La3Mn3Sb4 (Fdd2)

The starting structure is that of Pr3Cu3Sb4 (I-43d), with Cu replaced by Mn, and Pr replaced by La.

VASP relaxed the atoms and the lattice in PBE, with PBE PAW potentials (Mn_pv, Sb, La), a 520 eV cutoff, Gaussian smearing of 0.1 eV and 4×4×4 k-points along the computed cell's own vectors. The spins are collinear and spin–orbit coupling is left out, so no moment has an orbital part. An atom's moment is the part within a sphere round it, so the atoms' moments needn't add up to the cell's. In a test, such moments on V to Ni lay typically 0.2 to 0.4 μB from measured ordered moments. In a test, a search of spin orders like the one below ended with antiparallel spins for three in four known antiferromagnets, and with parallel ones for seven in eight ferromagnets.

Computing times, on virtual CPUs of a shared Intel Xeon server
Method | k-points | Work | Runs | Total CPU time
PBE (VASP) | 4×4×4 | 1 cell of 20 atoms, relaxed | 10 | 18 h
A total includes any relaxation, mostly from another method's geometry, and further runs for band edges, spin states, other properties or references, whose cells and meshes can differ.

The relaxed crystal lies within 0.1 Å of the higher symmetry I-42d. In a test of crystals so near a higher symmetry, about one in twenty had stopped over 1 meV per atom short of its minimum. The PBE formation energy is against the pure elements, each relaxed by the same method, and has no fitted corrections. In a test on known compounds, such values lay typically 0.05 eV per atom from measured enthalpies, and over 0.18 in one case of ten. It doesn't show whether the crystal is stable against other compounds.

The crystal is orthorhombic (Fdd2). Its 20-atom cell in JSON:
{"lattice_angstrom": [[-5.0111, 5.034, 5.034], [5.0111, -5.0542, 5.0542], [5.0111, 5.0542, -5.0542]], "species": ["Mn", "Mn", "Mn", "Mn", "Mn", "Mn", "Sb", "Sb", "Sb", "Sb", "Sb", "Sb", "Sb", "Sb", "La", "La", "La", "La", "La", "La"], "fractional": [[0.376, 0.2498, 0.6249], [0.124, 0.7489, 0.8738], [0.25, 0.6275, 0.3775], [0.75, 0.8775, 0.1275], [0.624, 0.3738, 0.2489], [0.876, 0.1249, 0.7498], [0.645, 0.5014, 0.9992], [0.5018, 0.0001, 0.6481], [0.9982, 0.6463, 0.4983], [0.855, 0.8542, 0.8564], [0.4982, 0.9983, 0.1463], [0.145, 0.4992, 0.0014], [0.0018, 0.1481, 0.5001], [0.355, 0.3564, 0.3542], [0.865, 0.2474, 0.1151], [0.635, 0.7501, 0.3824], [0.25, 0.1243, 0.8743], [0.75, 0.3743, 0.6243], [0.135, 0.8824, 0.2501], [0.365, 0.6151, 0.7474]]}

Spin moments in μB, in the same order of atoms:
PBE: 3.30 3.30 3.34 −3.34 −3.30 −3.30 0.01 −0.01 −0.01 0.01 0.01 −0.01 0.01 −0.01 0.04 0.04 0.03 −0.03 −0.04 −0.04

Property | Method and value
Net spin moment of the 20-atom cell | PBE gives 0.00 μB
Formation energy | PBE gives −0.513 eV/atom
Volume | PBE gives 25.50 Å³ per atom

In PBE the state given has antiparallel spins that cancel, and no gap or one of under 0.1 eV. Its spins started with sizes of 4 μB on Mn. The crystal was first relaxed from a start with parallel spins, and two other patterns of signs were then tried at that geometry. The lower lay 23 meV per atom of Mn below the first state, so it was relaxed in its turn and is the one given. The first had parallel spins, with a net moment of 23.70 μB for this cell. An order that wasn't tried may lie lower. The relaxation kept the symmetry of the atoms and their starting spins. Any distortions of under 0.02 Å were then averaged out. The crystal started in the space group I-43d and ended in Fdd2. That change may belong to this one state at 0 K, and need not be seen in a sample.